Relaxed structures: K2NbCl6

One point defect at a time was put into K2NbCl6: Nb interstitial; H interstitial. The perfect cell has 27 atoms. Its lattice was held, and the atoms relaxed.

K2NbCl6 (P-3m1), relaxed in r2SCAN+D3(BJ):
{"group": "P-3m1", "cell": {"a": 6.855, "c": 5.687}, "sites": [["Cl", "6i", 0.1671, 0.3343, 0.2401], ["K", "2d", "1/3", "2/3", 0.752], ["Nb", "1a", 0, 0, 0]]}

K2NbCl6 (P-3m1), relaxed in rVV10:
{"group": "P-3m1", "cell": {"a": 6.881, "c": 5.674}, "sites": [["Cl", "6i", 0.1685, 0.337, 0.2429], ["K", "2d", "1/3", "2/3", 0.7506], ["Nb", "1a", 0, 0, 0]]}

A neutral Nb interstitial in K2NbCl6 (P-3m1), 27-atom cell, relaxed in r2SCAN+D3(BJ):
{"group": "R-3", "cell": {"a": 11.873, "c": 17.062}, "sites": [["Cl", "18f", 0.0153, 0.1733, 0.5821], ["Cl", "18f", 0.0298, 0.182, 0.2281], ["Cl", "18f", 0.0376, 0.2024, 0.9264], ["K", "18f", 0.0063, 0.3239, 0.4156], ["Nb", "3a", 0, 0, 0], ["Nb", "3b", 0, 0, 0.5], ["Nb", "6c", 0, 0, 0.15]]}

A neutral Nb interstitial in K2NbCl6 (P-3m1), 27-atom cell, relaxed in rVV10:
{"group": "R-3", "cell": {"a": 11.918, "c": 17.023}, "sites": [["Cl", "18f", 0.0168, 0.1755, 0.5831], ["Cl", "18f", 0.0328, 0.185, 0.2313], ["Cl", "18f", 0.0409, 0.2049, 0.9253], ["K", "18f", 0.0047, 0.3218, 0.4149], ["Nb", "3a", 0, 0, 0], ["Nb", "3b", 0, 0, 0.5], ["Nb", "6c", 0, 0, 0.1535]]}

A neutral H interstitial in K2NbCl6 (P-3m1), 27-atom cell, relaxed in r2SCAN+D3(BJ):
{"group": "R3", "cell": {"a": 11.873, "c": 17.062}, "sites": [["Cl", "9b", 0.0137, 0.1717, 0.079], ["Cl", "9b", 0.0235, 0.1982, 0.4068], ["Cl", "9b", 0.0265, 0.1766, 0.7419], ["Cl", "9b", 0.1745, 0.1557, 0.2611], ["Cl", "9b", 0.1752, 0.1572, 0.9178], ["Cl", "9b", 0.1768, 0.1551, 0.581], ["H", "3a", 0, 0, 0.4471], ["K", "9b", 0.0029, 0.6638, 0.7479], ["K", "9b", 0.005, 0.3367, 0.9122], ["Nb", "3a", 0, 0, 0.3487], ["Nb", "3a", 0, 0, 0.6609], ["Nb", "3a", 0, 0, 0.9977]]}

A neutral H interstitial in K2NbCl6 (P-3m1), 27-atom cell, relaxed in rVV10:
{"group": "R3", "cell": {"a": 11.918, "c": 17.023}, "sites": [["Cl", "9b", 0.0065, 0.1921, 0.4051], ["Cl", "9b", 0.0127, 0.1716, 0.7412], ["Cl", "9b", 0.1662, 0.0011, 0.0785], ["Cl", "9b", 0.1676, 0.6709, 0.5815], ["Cl", "9b", 0.1686, 0.6715, 0.924], ["Cl", "9b", 0.1689, 0.6741, 0.2447], ["H", "3a", 0, 0, 0.446], ["K", "9b", 0, 0.328, 0.2427], ["K", "9b", 0.0012, 0.6652, 0.746], ["Nb", "3a", 0, 0, 0.3461], ["Nb", "3a", 0, 0, 0.6589], ["Nb", "3a", 0, 0, 0.996]]}
